Relaxed structures: YPtBi

One point defect at a time was put into YPtBi: Bi interstitial; B interstitial. The perfect cell has 24 atoms. Its lattice was held, and the atoms relaxed.

A neutral Bi interstitial in YPtBi (F-43m), 24-atom cell, relaxed in r2SCAN (VASP):
{"group": "F-43m", "cell": {"a": 13.409}, "sites": [["Bi", "4d", 0.25, 0.25, 0.75], ["Bi", "16e", 0.1176, 0.1176, 0.6176], ["Bi", "16e", 0.1263, 0.1263, 0.1263], ["Pt", "4a", 0, 0, 0], ["Pt", "4b", 0, 0, 0.5], ["Pt", "24g", 0.0004, 0.25, 0.75], ["Y", "16e", 0.1206, 0.1206, 0.8794], ["Y", "16e", 0.1278, 0.1278, 0.3722]]}

A neutral Bi interstitial in YPtBi (F-43m), 24-atom cell, relaxed in PBEsol (GPAW):
{"group": "F-43m", "cell": {"a": 13.284}, "sites": [["Bi", "4d", 0.25, 0.25, 0.75], ["Bi", "16e", 0.1176, 0.1176, 0.6176], ["Bi", "16e", 0.1266, 0.1266, 0.1266], ["Pt", "4a", 0, 0, 0], ["Pt", "4b", 0, 0, 0.5], ["Pt", "24g", 0.0017, 0.25, 0.75], ["Y", "16e", 0.1203, 0.1203, 0.8797], ["Y", "16e", 0.128, 0.128, 0.372]]}

A neutral B interstitial in YPtBi (F-43m), 24-atom cell, relaxed in r2SCAN (VASP):
{"group": "F-43m", "cell": {"a": 13.409}, "sites": [["B", "4d", 0.25, 0.25, 0.75], ["Bi", "16e", 0.1231, 0.1231, 0.1231], ["Bi", "16e", 0.1241, 0.1241, 0.6241], ["Pt", "4a", 0, 0, 0], ["Pt", "4b", 0, 0, 0.5], ["Pt", "24g", 0.0031, 0.25, 0.25], ["Y", "16e", 0.1256, 0.1256, 0.3744], ["Y", "16e", 0.1282, 0.1282, 0.8718]]}

A neutral B interstitial in YPtBi (F-43m), 24-atom cell, relaxed in PBEsol (GPAW):
25
Lattice="0 6.642 6.642 6.642 0 6.642 6.642 6.642 0" pbc="T T T"
Pt 1.758 1.594 1.727
Pt 5.048 4.884 1.727
Y 6.668 6.616 3.347
Y 3.395 3.247 3.38
Bi 3.375 6.564 3.399
Bi 6.721 9.909 3.399
Pt 5.048 1.594 5.016
Pt 1.727 4.915 5.048
Pt 8.369 4.915 5.048
Pt 5.048 8.236 5.079
Y 6.668 3.214 6.749
Y 3.395 6.583 6.716
Bi 6.732 6.552 6.685
Y 10.07 6.616 6.749
Bi 3.364 9.92 6.685
Y 6.701 9.889 6.716
Bi 10.018 9.908 6.697
Bi 6.72 13.206 6.697
Pt 5.048 4.947 8.369
Pt 8.337 8.236 8.369
B 11.69 8.236 8.37
Y 6.701 6.583 10.022
Y 10.07 9.856 9.989
Bi 6.732 9.92 10.053
Bi 10.006 13.194 10.053
